Relaxed structures: HgSe

In HgSe, a fraction x of the Se atoms was replaced by S. Every composition used one cell of 8 atoms with 4 of these sites, and the atoms and the lattice relaxed.

HgSe (F-43m), relaxed in LDA (SIESTA):
{"group": "F-43m", "cell": {"a": 6.042}, "sites": [["Hg", "4a", 0, 0, 0], ["Se", "4c", 0.25, 0.25, 0.25]]}

Hg4Se3S (P-43m), relaxed in TM (VASP):
{"group": "P-43m", "cell": {"a": 6.104}, "sites": [["Hg", "4e", 0.2561, 0.2561, 0.2561], ["S", "1b", 0.5, 0.5, 0.5], ["Se", "3d", 0, 0, 0.5]]}

Hg4Se3S (P-43m), relaxed in LDA (SIESTA):
{"group": "P-43m", "cell": {"a": 5.976}, "sites": [["Hg", "4e", 0.257, 0.257, 0.257], ["S", "1b", 0.5, 0.5, 0.5], ["Se", "3d", 0, 0, 0.5]]}

Hg2SeS (P-4m2), relaxed in LDA (SIESTA):
{"group": "P-4m2", "cell": {"a": 4.185, "c": 5.894}, "sites": [["Hg", "2g", 0, 0.5, 0.2643], ["S", "1c", 0.5, 0.5, 0.5], ["Se", "1a", 0, 0, 0]]}

Hg4SeS3 (P-43m), relaxed in PBEsol (VASP):
{"group": "P-43m", "cell": {"a": 5.953}, "sites": [["Hg", "4e", 0.2562, 0.2562, 0.7438], ["S", "3c", 0, 0.5, 0.5], ["Se", "1a", 0, 0, 0]]}

Hg4SeS3 (P-43m), relaxed in r2SCAN (VASP):
{"group": "P-43m", "cell": {"a": 6.002}, "sites": [["Hg", "4e", 0.256, 0.256, 0.744], ["S", "3c", 0, 0.5, 0.5], ["Se", "1a", 0, 0, 0]]}

Hg4SeS3 (P-43m), relaxed in LDA (SIESTA):
{"group": "P-43m", "cell": {"a": 5.847}, "sites": [["Hg", "4e", 0.2572, 0.2572, 0.7428], ["S", "3c", 0, 0.5, 0.5], ["Se", "1a", 0, 0, 0]]}

HgS (F-43m), relaxed in TM (VASP):
{"group": "F-43m", "cell": {"a": 5.922}, "sites": [["Hg", "4a", 0, 0, 0], ["S", "4c", 0.25, 0.25, 0.25]]}
